Relaxed structures: Ta3Nb5N8

Biaxial strain was applied to Ta3Nb5N8 in the (0001) plane. Positive strain is tensile. The atoms and the rest of the lattice relaxed, so that the only stress is the imposed one.

Ta3Nb5N8 (P3m1), -0.8% biaxial strain in the (0001) plane, relaxed in r2SCAN (VASP):
{"group": "P3m1", "cell": {"a": 2.924, "c": 23.121}, "sites": [["N", "1c", "2/3", "1/3", 0], ["N", "1c", "2/3", "1/3", 0.1247], ["N", "1c", "2/3", "1/3", 0.2501], ["N", "1c", "2/3", "1/3", 0.375], ["N", "1c", "2/3", "1/3", 0.5], ["N", "1c", "2/3", "1/3", 0.6253], ["N", "1c", "2/3", "1/3", 0.7496], ["N", "1c", "2/3", "1/3", 0.8753], ["Nb", "1a", 0, 0, 0.1878], ["Nb", "1a", 0, 0, 0.3126], ["Nb", "1a", 0, 0, 0.4374], ["Nb", "1a", 0, 0, 0.5623], ["Nb", "1a", 0, 0, 0.8124], ["Ta", "1a", 0, 0, 0.0627], ["Ta", "1a", 0, 0, 0.6873], ["Ta", "1a", 0, 0, 0.9374]]}

Ta3Nb5N8 (P3m1), -0.8% biaxial strain in the (0001) plane, relaxed in PBEsol (VASP):
{"group": "P3m1", "cell": {"a": 2.907, "c": 22.974}, "sites": [["N", "1c", "2/3", "1/3", 0.0001], ["N", "1c", "2/3", "1/3", 0.125], ["N", "1c", "2/3", "1/3", 0.2502], ["N", "1c", "2/3", "1/3", 0.375], ["N", "1c", "2/3", "1/3", 0.4998], ["N", "1c", "2/3", "1/3", 0.625], ["N", "1c", "2/3", "1/3", 0.7496], ["N", "1c", "2/3", "1/3", 0.8752], ["Nb", "1a", 0, 0, 0.1879], ["Nb", "1a", 0, 0, 0.3127], ["Nb", "1a", 0, 0, 0.4374], ["Nb", "1a", 0, 0, 0.5622], ["Nb", "1a", 0, 0, 0.8123], ["Ta", "1a", 0, 0, 0.0628], ["Ta", "1a", 0, 0, 0.6872], ["Ta", "1a", 0, 0, 0.9374]]}

Ta3Nb5N8 (P3m1), -1.6% biaxial strain in the (0001) plane, relaxed in r2SCAN (VASP):
{"group": "P3m1", "cell": {"a": 2.901, "c": 23.189}, "sites": [["N", "1c", "2/3", "1/3", 0], ["N", "1c", "2/3", "1/3", 0.1247], ["N", "1c", "2/3", "1/3", 0.2501], ["N", "1c", "2/3", "1/3", 0.375], ["N", "1c", "2/3", "1/3", 0.5], ["N", "1c", "2/3", "1/3", 0.6253], ["N", "1c", "2/3", "1/3", 0.7496], ["N", "1c", "2/3", "1/3", 0.8753], ["Nb", "1a", 0, 0, 0.1877], ["Nb", "1a", 0, 0, 0.3126], ["Nb", "1a", 0, 0, 0.4374], ["Nb", "1a", 0, 0, 0.5623], ["Nb", "1a", 0, 0, 0.8124], ["Ta", "1a", 0, 0, 0.0627], ["Ta", "1a", 0, 0, 0.6874], ["Ta", "1a", 0, 0, 0.9375]]}

Ta3Nb5N8 (P3m1), -1.6% biaxial strain in the (0001) plane, relaxed in PBEsol (VASP):
{"group": "P3m1", "cell": {"a": 2.884, "c": 23.047}, "sites": [["N", "1c", "2/3", "1/3", 0.0001], ["N", "1c", "2/3", "1/3", 0.125], ["N", "1c", "2/3", "1/3", 0.2502], ["N", "1c", "2/3", "1/3", 0.375], ["N", "1c", "2/3", "1/3", 0.4998], ["N", "1c", "2/3", "1/3", 0.625], ["N", "1c", "2/3", "1/3", 0.7496], ["N", "1c", "2/3", "1/3", 0.8751], ["Nb", "1a", 0, 0, 0.1879], ["Nb", "1a", 0, 0, 0.3127], ["Nb", "1a", 0, 0, 0.4374], ["Nb", "1a", 0, 0, 0.5622], ["Nb", "1a", 0, 0, 0.8123], ["Ta", "1a", 0, 0, 0.0628], ["Ta", "1a", 0, 0, 0.6872], ["Ta", "1a", 0, 0, 0.9374]]}

Ta3Nb5N8 (P3m1), -2.4% biaxial strain in the (0001) plane, relaxed in r2SCAN (VASP):
{"group": "P3m1", "cell": {"a": 2.877, "c": 23.261}, "sites": [["N", "1c", "2/3", "1/3", 0], ["N", "1c", "2/3", "1/3", 0.1248], ["N", "1c", "2/3", "1/3", 0.2501], ["N", "1c", "2/3", "1/3", 0.375], ["N", "1c", "2/3", "1/3", 0.5], ["N", "1c", "2/3", "1/3", 0.6253], ["N", "1c", "2/3", "1/3", 0.7496], ["N", "1c", "2/3", "1/3", 0.8753], ["Nb", "1a", 0, 0, 0.1877], ["Nb", "1a", 0, 0, 0.3126], ["Nb", "1a", 0, 0, 0.4374], ["Nb", "1a", 0, 0, 0.5623], ["Nb", "1a", 0, 0, 0.8124], ["Ta", "1a", 0, 0, 0.0627], ["Ta", "1a", 0, 0, 0.6874], ["Ta", "1a", 0, 0, 0.9375]]}

Ta3Nb5N8 (P3m1), -2.4% biaxial strain in the (0001) plane, relaxed in PBEsol (VASP):
{"group": "P3m1", "cell": {"a": 2.86, "c": 23.124}, "sites": [["N", "1c", "2/3", "1/3", 0.0001], ["N", "1c", "2/3", "1/3", 0.1251], ["N", "1c", "2/3", "1/3", 0.2502], ["N", "1c", "2/3", "1/3", 0.375], ["N", "1c", "2/3", "1/3", 0.4998], ["N", "1c", "2/3", "1/3", 0.625], ["N", "1c", "2/3", "1/3", 0.7496], ["N", "1c", "2/3", "1/3", 0.8751], ["Nb", "1a", 0, 0, 0.1879], ["Nb", "1a", 0, 0, 0.3127], ["Nb", "1a", 0, 0, 0.4374], ["Nb", "1a", 0, 0, 0.5622], ["Nb", "1a", 0, 0, 0.8123], ["Ta", "1a", 0, 0, 0.0628], ["Ta", "1a", 0, 0, 0.6872], ["Ta", "1a", 0, 0, 0.9374]]}

Ta3Nb5N8 (P3m1), -2.4% biaxial strain in the (0001) plane, other dimensions held, relaxed in r2SCAN (VASP):
{"group": "P3m1", "cell": {"a": 2.877, "c": 23.056}, "sites": [["N", "1c", "2/3", "1/3", 0], ["N", "1c", "2/3", "1/3", 0.1248], ["N", "1c", "2/3", "1/3", 0.2501], ["N", "1c", "2/3", "1/3", 0.375], ["N", "1c", "2/3", "1/3", 0.4999], ["N", "1c", "2/3", "1/3", 0.6252], ["N", "1c", "2/3", "1/3", 0.7496], ["N", "1c", "2/3", "1/3", 0.8753], ["Nb", "1a", 0, 0, 0.1878], ["Nb", "1a", 0, 0, 0.3126], ["Nb", "1a", 0, 0, 0.4374], ["Nb", "1a", 0, 0, 0.5623], ["Nb", "1a", 0, 0, 0.8124], ["Ta", "1a", 0, 0, 0.0627], ["Ta", "1a", 0, 0, 0.6873], ["Ta", "1a", 0, 0, 0.9375]]}

Ta3Nb5N8 (P3m1), -2.4% biaxial strain in the (0001) plane, other dimensions held, relaxed in PBEsol (VASP):
{"group": "P3m1", "cell": {"a": 2.86, "c": 22.905}, "sites": [["N", "1c", "2/3", "1/3", 0.0001], ["N", "1c", "2/3", "1/3", 0.1251], ["N", "1c", "2/3", "1/3", 0.2503], ["N", "1c", "2/3", "1/3", 0.375], ["N", "1c", "2/3", "1/3", 0.4998], ["N", "1c", "2/3", "1/3", 0.6249], ["N", "1c", "2/3", "1/3", 0.7496], ["N", "1c", "2/3", "1/3", 0.8751], ["Nb", "1a", 0, 0, 0.188], ["Nb", "1a", 0, 0, 0.3127], ["Nb", "1a", 0, 0, 0.4374], ["Nb", "1a", 0, 0, 0.5621], ["Nb", "1a", 0, 0, 0.8123], ["Ta", "1a", 0, 0, 0.0629], ["Ta", "1a", 0, 0, 0.6872], ["Ta", "1a", 0, 0, 0.9374]]}
